Relaxed structures: PdNiCu4

Films of PdNiCu4 were cut with (110) or (101) faces. Each has the bulk's composition, and bare surfaces. The in-plane lattice was held at the bulk's, and all atoms relaxed.

PdNiCu4 (P4/mmm), relaxed in PBEsol:
{"group": "P4/mmm", "cell": {"a": 2.642, "c": 10.079}, "sites": [["Cu", "2g", 0, 0, 0.3184], ["Cu", "2h", 0.5, 0.5, 0.1563], ["Ni", "1a", 0, 0, 0], ["Pd", "1d", 0.5, 0.5, 0.5]]}

The (110) surface of PdNiCu4 (P4/mmm), 9.4 Å film, relaxed in r2SCAN:
30
Lattice="9.9542 0 0 0 3.7825 0 0 0 20.4939" pbc="T T F"
Pd 4.977 0 6.282
Cu 3.104 1.891 6.497
Cu 6.85 1.891 6.497
Cu 1.491 0 6.573
Cu 8.463 0 6.573
Ni 0 1.891 6.696
Cu 3.231 0 8.289
Cu 6.723 0 8.289
Pd 4.977 1.891 8.254
Cu 1.617 1.891 8.431
Cu 8.337 1.891 8.431
Ni 0 0 8.458
Cu 1.647 0 10.247
Pd 4.977 0 10.247
Cu 8.307 0 10.247
Ni 0 1.891 10.247
Cu 3.253 1.891 10.247
Cu 6.701 1.891 10.247
Ni 0 0 12.036
Cu 1.617 1.891 12.063
Cu 8.337 1.891 12.063
Cu 3.231 0 12.205
Cu 6.723 0 12.205
Pd 4.977 1.891 12.24
Ni 0 1.891 13.798
Cu 1.491 0 13.921
Cu 8.463 0 13.921
Cu 3.104 1.891 13.997
Cu 6.85 1.891 13.997
Pd 4.977 0 14.212

The (110) surface of PdNiCu4 (P4/mmm), 9.4 Å film, relaxed in PBEsol:
30
Lattice="10.0754 0 0 0 3.7364 0 0 0 20.4939" pbc="T T F"
Pd 5.038 0 6.342
Cu 3.166 1.868 6.541
Cu 6.909 1.868 6.541
Cu 1.529 0 6.618
Cu 8.546 0 6.618
Ni 0 1.868 6.737
Cu 3.275 0 8.321
Cu 6.8 0 8.321
Pd 5.038 1.868 8.286
Cu 1.64 1.868 8.448
Cu 8.435 1.868 8.448
Ni 0 0 8.471
Cu 1.663 0 10.247
Pd 5.038 0 10.247
Cu 8.413 0 10.247
Ni 0 1.868 10.247
Cu 3.294 1.868 10.247
Cu 6.782 1.868 10.247
Ni 0 0 12.023
Cu 1.64 1.868 12.046
Cu 8.435 1.868 12.046
Cu 3.275 0 12.173
Cu 6.8 0 12.173
Pd 5.038 1.868 12.207
Ni 0 1.868 13.756
Cu 1.529 0 13.876
Cu 8.546 0 13.876
Cu 3.166 1.868 13.953
Cu 6.909 1.868 13.953
Pd 5.038 0 14.152

The (101) surface of PdNiCu4 (P4/mmm), 10.2 Å film, relaxed in r2SCAN:
24
Lattice="10.3073 0 0 0 2.6746 0 0 0 22.4443" pbc="T T F"
Cu 1.085 1.337 6.628
Cu 6.717 0 6.686
Pd 4.557 1.337 7.208
Ni 9.56 0 7.469
Cu 2.468 0 8.105
Cu 7.787 1.337 8.372
Cu 5.827 0 9.073
Cu 0.545 1.337 9.077
Pd 3.771 1.337 9.892
Ni 8.998 0 10
Cu 1.737 0 10.79
Cu 7.076 1.337 10.782
Cu 5.201 0 11.654
Cu 10.169 1.337 11.663
Ni 8.247 0 12.445
Pd 3.167 1.337 12.553
Cu 1.111 0 13.371
Cu 6.393 1.337 13.367
Cu 9.458 1.337 14.072
Cu 4.47 0 14.339
Ni 7.686 0 14.975
Pd 2.381 1.337 15.236
Cu 0.221 0 15.758
Cu 5.853 1.337 15.816

The (101) surface of PdNiCu4 (P4/mmm), 10.2 Å film, relaxed in PBEsol:
24
Lattice="10.416 0 0 0 2.642 0 0 0 22.4443" pbc="T T F"
Cu 6.693 0 6.726
Cu 1.058 1.321 6.683
Pd 4.543 1.321 7.264
Ni 9.624 0 7.507
Cu 2.46 0 8.154
Cu 7.829 1.321 8.385
Cu 5.864 0 9.101
Cu 0.521 1.321 9.109
Pd 3.806 1.321 9.91
Ni 9.064 0 10.007
Cu 1.766 0 10.79
Cu 7.14 1.321 10.796
Cu 10.287 1.321 11.648
Cu 5.245 0 11.655
Ni 8.363 0 12.437
Pd 3.205 1.321 12.534
Cu 1.148 0 13.343
Cu 6.49 1.321 13.335
Cu 9.598 1.321 14.06
Cu 4.551 0 14.29
Ni 7.803 0 14.937
Pd 2.468 1.321 15.181
Cu 0.318 0 15.718
Cu 5.953 1.321 15.761
